Relaxed structures: K2TaNbO6

A uniaxial stress strained K2TaNbO6 along [001]. Positive strain is tensile. The atoms and the rest of the lattice relaxed, so that the only stress is the imposed one.

K2TaNbO6 (Cm), -1% uniaxial strain along [001], relaxed in r2SCAN:
{"group": "Cm", "cell": {"a": 5.699, "b": 5.684, "c": 7.917, "beta": 90.0}, "sites": [["K", "2a", 0.4856, 0.5, 0.9894], ["K", "2a", 0.4856, 0.5, 0.4892], ["Nb", "2a", 0.0016, 0.5, 0.7392], ["O", "2a", 0.469, 0, 0.9896], ["O", "2a", 0.469, 0, 0.4892], ["O", "4b", 0.2198, 0.2522, 0.7394], ["O", "4b", 0.2224, 0.2518, 0.2394], ["Ta", "2a", 0.4917, 0, 0.2392]]}

K2TaNbO6 (Cm), -1% uniaxial strain along [001], relaxed in PBEsol:
{"group": "Amm2", "cell": {"a": 7.893, "b": 5.667, "c": 5.677}, "sites": [["K", "4c", 0.2498, 0, 0.9852], ["Nb", "2a", 0, 0, 0.5], ["O", "4c", 0.2499, 0, 0.4692], ["O", "4d", 0, 0.2487, 0.7211], ["O", "4e", 0.5, 0.249, 0.7236], ["Ta", "2b", 0.5, 0, 0.4889]]}

K2TaNbO6 (Cm), +1% uniaxial strain along [001], relaxed in r2SCAN (doubtful: two programs disagree under PBEsol):
{"group": "Cm", "cell": {"a": 5.651, "b": 5.646, "c": 8.077, "beta": 90.11}, "sites": [["K", "2a", 0.4816, 0.5, 0.9855], ["K", "2a", 0.4831, 0.5, 0.4853], ["Nb", "2a", 0.4957, 0, 0.7291], ["O", "2a", 0.4752, 0, 0.9953], ["O", "2a", 0.4754, 0, 0.4945], ["O", "4b", 0.2206, 0.2501, 0.7432], ["O", "4b", 0.2265, 0.2503, 0.2437], ["Ta", "2a", 0.4819, 0, 0.2298]]}

K2TaNbO6 (Cm), +1% uniaxial strain along [001], relaxed in PBEsol (doubtful: two programs disagree under PBEsol):
{"group": "Cm", "cell": {"a": 5.636, "b": 5.633, "c": 8.053, "beta": 90.08}, "sites": [["K", "2a", 0.4815, 0.5, 0.9852], ["K", "2a", 0.4828, 0.5, 0.4859], ["Nb", "2a", 0.4939, 0, 0.7301], ["O", "2a", 0.4754, 0, 0.994], ["O", "2a", 0.4755, 0, 0.4938], ["O", "4b", 0.2216, 0.2495, 0.7431], ["O", "4b", 0.2267, 0.2501, 0.2438], ["Ta", "2a", 0.4813, 0, 0.2307]]}

K2TaNbO6 (Cm), +2% uniaxial strain along [001], relaxed in r2SCAN:
{"group": "Cm", "cell": {"a": 5.635, "b": 5.632, "c": 8.157, "beta": 90.11}, "sites": [["K", "2a", 0.4805, 0.5, 0.5053], ["K", "2a", 0.4823, 0.5, 0.0054], ["Nb", "2a", 0.4928, 0, 0.2477], ["O", "2a", 0.4766, 0, 0.5185], ["O", "2a", 0.4769, 0, 0.0176], ["O", "4b", 0.2211, 0.2496, 0.2654], ["O", "4b", 0.2278, 0.2502, 0.7662], ["Ta", "2a", 0.4799, 0, 0.7487]]}

K2TaNbO6 (Cm), +2% uniaxial strain along [001], relaxed in PBEsol:
{"group": "Cm", "cell": {"a": 5.622, "b": 5.62, "c": 8.132, "beta": 90.08}, "sites": [["K", "2a", 0.4804, 0.5, 0.505], ["K", "2a", 0.4821, 0.5, 0.0059], ["Nb", "2a", 0.491, 0, 0.2488], ["O", "2a", 0.4768, 0, 0.5172], ["O", "2a", 0.4771, 0, 0.0169], ["O", "4b", 0.222, 0.2491, 0.2653], ["O", "4b", 0.228, 0.2501, 0.7663], ["Ta", "2a", 0.4796, 0, 0.7495]]}

K2TaNbO6 (Cm), +2% uniaxial strain along [001], other dimensions held, relaxed in r2SCAN (doubtful: two programs disagree under PBEsol):
{"group": "Cm", "cell": {"a": 5.674, "b": 5.665, "c": 8.157, "beta": 90.09}, "sites": [["K", "2a", 0.4818, 0.5, 0.5059], ["K", "2a", 0.4836, 0.5, 0.0053], ["Nb", "2a", 0.4964, 0, 0.2482], ["O", "2a", 0.4755, 0, 0.5187], ["O", "2a", 0.4758, 0, 0.0177], ["O", "4b", 0.2195, 0.2506, 0.265], ["O", "4b", 0.2262, 0.2504, 0.7657], ["Ta", "2a", 0.4826, 0, 0.7492]]}

K2TaNbO6 (Cm), +2% uniaxial strain along [001], other dimensions held, relaxed in PBEsol (doubtful: two programs disagree under PBEsol):
{"group": "Cm", "cell": {"a": 5.657, "b": 5.65, "c": 8.132, "beta": 90.05}, "sites": [["K", "2a", 0.4814, 0.5, 0.5055], ["K", "2a", 0.4832, 0.5, 0.0058], ["Nb", "2a", 0.4946, 0, 0.2491], ["O", "2a", 0.4758, 0, 0.5175], ["O", "2a", 0.476, 0, 0.017], ["O", "4b", 0.2206, 0.2499, 0.265], ["O", "4b", 0.2269, 0.2502, 0.7658], ["Ta", "2a", 0.481, 0, 0.7499]]}
